Relaxed structures: CdHfN2

In CdHfN2, every Hf atom was replaced by Ti, Zr or Sn. Each began in the structure of CdHfN2, and the atoms and the lattice relaxed within its symmetry.

CdHfN2 (I41/amd), relaxed in mBEEF (VASP):
{"group": "I4_1/amd", "origin": 2, "cell": {"a": 4.5, "c": 9.99}, "sites": [["Cd", "4a", 0, 0.25, 0.875], ["Hf", "4b", 0, 0.25, 0.375], ["N", "8e", 0, 0.25, 0.1569]]}

CdHfN2 (I41/amd), relaxed in WC (SIESTA):
{"group": "I4_1/amd", "origin": 2, "cell": {"a": 4.526, "c": 9.81}, "sites": [["Cd", "4a", 0, 0.25, 0.875], ["Hf", "4b", 0, 0.25, 0.375], ["N", "8e", 0, 0.25, 0.1526]]}

CdTiN2 (I41/amd), unstable to distortion according to a learned potential, relaxed in PBEsol (VASP):
{"group": "I4_1/amd", "origin": 2, "cell": {"a": 4.416, "c": 9.294}, "sites": [["Cd", "4a", 0, 0.25, 0.875], ["N", "8e", 0, 0.25, 0.157], ["Ti", "4b", 0, 0.25, 0.375]]}

CdTiN2 (I41/amd), unstable to distortion according to a learned potential, relaxed in mBEEF (VASP):
{"group": "I4_1/amd", "origin": 2, "cell": {"a": 4.441, "c": 9.374}, "sites": [["Cd", "4a", 0, 0.25, 0.875], ["N", "8e", 0, 0.25, 0.1588], ["Ti", "4b", 0, 0.25, 0.375]]}

CdZrN2 (I41/amd), relaxed in r2SCAN (VASP):
{"group": "I4_1/amd", "origin": 2, "cell": {"a": 4.561, "c": 10.0}, "sites": [["Cd", "4a", 0, 0.25, 0.875], ["N", "8e", 0, 0.25, 0.1536], ["Zr", "4b", 0, 0.25, 0.375]]}

CdZrN2 (I41/amd), relaxed in mBEEF (VASP):
{"group": "I4_1/amd", "origin": 2, "cell": {"a": 4.544, "c": 10.08}, "sites": [["Cd", "4a", 0, 0.25, 0.875], ["N", "8e", 0, 0.25, 0.1556], ["Zr", "4b", 0, 0.25, 0.375]]}

CdZrN2 (I41/amd), relaxed in WC (SIESTA):
{"group": "I4_1/amd", "origin": 2, "cell": {"a": 4.559, "c": 9.841}, "sites": [["Cd", "4a", 0, 0.25, 0.875], ["N", "8e", 0, 0.25, 0.1511], ["Zr", "4b", 0, 0.25, 0.375]]}

CdSnN2 (I41/amd), relaxed in r2SCAN (VASP):
{"group": "I4_1/amd", "origin": 2, "cell": {"a": 4.635, "c": 9.677}, "sites": [["Cd", "4a", 0, 0.25, 0.875], ["N", "8e", 0, 0.25, 0.1535], ["Sn", "4b", 0, 0.25, 0.375]]}

CdSnN2 (I41/amd), relaxed in PBEsol (VASP):
{"group": "I4_1/amd", "origin": 2, "cell": {"a": 4.616, "c": 9.679}, "sites": [["Cd", "4a", 0, 0.25, 0.875], ["N", "8e", 0, 0.25, 0.153], ["Sn", "4b", 0, 0.25, 0.375]]}

CdSnN2 (I41/amd), relaxed in mBEEF (VASP):
{"group": "I4_1/amd", "origin": 2, "cell": {"a": 4.616, "c": 9.8}, "sites": [["Cd", "4b", 0, 0.25, 0.375], ["N", "8e", 0, 0.25, 0.0948], ["Sn", "4a", 0, 0.25, 0.875]]}

CdTiN2 (I41/amd), held on the lattice of CdHfN2, relaxed in r2SCAN (VASP):
{"group": "I4_1/amd", "origin": 2, "cell": {"a": 4.52, "c": 9.936}, "sites": [["Cd", "4b", 0, 0.25, 0.375], ["N", "8e", 0, 0.25, 0.0851], ["Ti", "4a", 0, 0.25, 0.875]]}

CdTiN2 (I41/amd), held on the lattice of CdHfN2, relaxed in PBEsol (VASP):
{"group": "I4_1/amd", "origin": 2, "cell": {"a": 4.494, "c": 9.906}, "sites": [["Cd", "4b", 0, 0.25, 0.375], ["N", "8e", 0, 0.25, 0.0852], ["Ti", "4a", 0, 0.25, 0.875]]}

CdTiN2 (I41/amd), held on the lattice of CdHfN2, relaxed in mBEEF (VASP):
{"group": "I4_1/amd", "origin": 2, "cell": {"a": 4.5, "c": 9.991}, "sites": [["Cd", "4a", 0, 0.25, 0.875], ["N", "8e", 0, 0.25, 0.166], ["Ti", "4b", 0, 0.25, 0.375]]}
